Relaxed structures: HgP2

The amount of Ag in HgP2 was varied, by putting it in place of one Hg atom in cells of 24 and 12 atoms. In each cell the atoms and the lattice relaxed.

HgP2 (P63/mmc), relaxed in r2SCAN (VASP):
{"group": "P6_3/mmc", "cell": {"a": 3.278, "c": 15.232}, "sites": [["Hg", "2b", 0, 0, 0.25], ["P", "4f", "1/3", "2/3", 0.0399]]}

HgP2 (P63/mmc), relaxed in optB88-vdW (Quantum ESPRESSO):
{"group": "P6_3/mmc", "cell": {"a": 3.321, "c": 14.913}, "sites": [["Hg", "2b", 0, 0, 0.25], ["P", "4f", "1/3", "2/3", 0.0417]]}

HgP2 (P63/mmc), relaxed in HSE06 (VASP):
{"group": "P6_3/mmc", "cell": {"a": 3.264, "c": 15.603}, "sites": [["Hg", "2b", 0, 0, 0.25], ["P", "4f", "1/3", "2/3", 0.0388]]}

Ag substituting for Hg in HgP2 (P63/mmc), 12.5% Ag, relaxed in r2SCAN (VASP):
24
Lattice="6.5849 0 -0.0026 -3.2924 5.7021 0.0146 -0.006 0.0353 15.627" pbc="T T T"
P 0.002 1.868 0.43
P 3.295 1.872 0.392
P -1.648 4.726 0.439
P 1.652 4.726 0.438
Hg 1.753 1.043 3.463
Hg 4.826 1.064 3.462
Hg 3.269 3.711 3.469
Ag -0.009 0.035 5.396
P -0.008 1.878 7.383
P 3.284 1.931 7.368
P -1.702 4.808 7.391
P 1.683 4.809 7.389
P -0.009 3.829 8.525
P 1.645 0.982 8.588
P 4.924 0.982 8.587
P 3.283 3.821 8.594
Hg 1.639 2.87 11.727
Hg 4.934 2.871 11.724
Hg -0.005 5.72 11.731
Hg 3.287 5.721 11.706
P 1.633 0.955 14.838
P 4.943 0.954 14.837
P 3.288 3.823 14.846
P -0.005 3.812 14.87

Ag substituting for Hg in HgP2 (P63/mmc), 12.5% Ag, relaxed in PBEsol (VASP):
24
Lattice="6.4922 0 -0.0026 -3.2461 5.6227 0.0134 -0.0062 0.0334 14.8322" pbc="T T T"
P 3.249 1.848 0.347
P 0.002 1.839 0.416
P -1.629 4.665 0.424
P 1.634 4.665 0.423
Hg 1.717 1.032 3.19
Hg 4.753 1.034 3.188
Hg 3.236 3.66 3.2
Ag -0.011 0.031 5.122
P -0.008 1.85 7.043
P 3.238 1.903 7.003
P 1.661 4.74 7.049
P -1.677 4.74 7.05
P -0.008 3.774 8.227
P 1.634 0.974 8.283
P 4.843 0.974 8.282
P 3.239 3.753 8.289
Hg 3.24 5.641 11.083
Hg -1.622 2.833 11.152
Hg 1.61 2.834 11.151
Hg -0.006 5.633 11.155
P 1.6 0.936 13.978
P 4.883 0.936 13.976
P -0.005 3.759 14.032
P 3.242 3.781 13.985

Ag substituting for Hg in HgP2 (P63/mmc), 12.5% Ag, relaxed in HSE06 (VASP):
24
Lattice="6.5543 -0.0011 -0.0013 -3.2781 5.6768 0.0149 -0.0026 0.0367 16.0685" pbc="T T T"
P 0.002 1.86 0.403
P 3.279 1.862 0.378
P -1.64 4.703 0.412
P 1.642 4.703 0.412
Hg 1.728 1.041 3.562
Hg 4.806 1.041 3.561
Hg 3.267 3.707 3.565
Ag -0.009 0.032 5.567
P -0.007 1.857 7.622
P 3.271 1.924 7.634
P -1.704 4.797 7.632
P 1.69 4.795 7.632
P -0.007 3.813 8.729
P 1.632 0.977 8.838
P 4.909 0.974 8.838
P 3.271 3.812 8.847
Hg 3.275 0.03 12.044
Hg 1.642 2.853 12.052
Hg 4.902 2.855 12.051
Hg 3.272 5.697 12.057
P 1.633 0.953 15.256
P 4.919 0.953 15.255
P -0.001 3.795 15.281
P 3.276 3.8 15.264

Ag substituting for Hg in HgP2 (P63/mmc), 25% Ag, relaxed in r2SCAN (VASP):
12
Lattice="3.2711 0 0 -1.6356 2.8329 0 0 0 28.1858" pbc="T T T"
P 1.636 0.944 0.176
P 0 1.889 1.427
Ag 0 0 3.523
P 0 1.889 5.62
P 1.636 0.944 6.87
Hg 0 0 10.019
P 1.636 0.944 13.196
P 0 1.889 14.411
Hg 0 0 17.616
P 0 1.889 20.821
P 1.636 0.944 22.036
Hg 0 0 25.213

Ag substituting for Hg in HgP2 (P63/mmc), 25% Ag, relaxed in PBEsol (VASP):
12
Lattice="3.2223 0 0 -1.6111 2.7906 0 0 0 26.731" pbc="T T T"
P 1.611 0.93 0.021
P 0 1.86 1.308
Ag 0 0 3.341
P 0 1.86 5.375
P 1.611 0.93 6.662
Hg 0 0 9.579
P 1.611 0.93 12.496
P 0 1.86 13.745
Hg 0 0 16.707
P 0 1.86 19.669
P 1.611 0.93 20.918
Hg 0 0 23.834

Ag substituting for Hg in HgP2 (P63/mmc), 25% Ag, relaxed in optB88-vdW (Quantum ESPRESSO):
12
Lattice="3.3145 0 0 -1.6573 2.8705 0 0 0 27.7468" pbc="T T T"
P 1.657 0.957 0.083
P 0 1.914 1.361
Ag 0 0 3.468
P 0 1.914 5.576
P 1.657 0.957 6.853
Hg 0 0 9.912
P 1.657 0.957 12.987
P 0 1.914 14.231
Hg 0 0 17.342
P 0 1.914 20.453
P 1.657 0.957 21.697
Hg 0 0 24.772

Ag substituting for Hg in HgP2 (P63/mmc), 25% Ag, relaxed in HSE06 (VASP):
12
Lattice="3.2518 0 0 -1.6259 2.8161 0 0 0 28.7381" pbc="T T T"
P 1.626 0.939 0.232
P 0 1.877 1.484
Ag 0 0 3.592
P 0 1.877 5.7
P 1.626 0.939 6.953
Hg 0 0 10.09
P 1.626 0.939 13.431
P 0 1.877 14.646
Hg 0 0 17.961
P 0 1.877 21.277
P 1.626 0.939 22.491
Hg 0 0 25.833
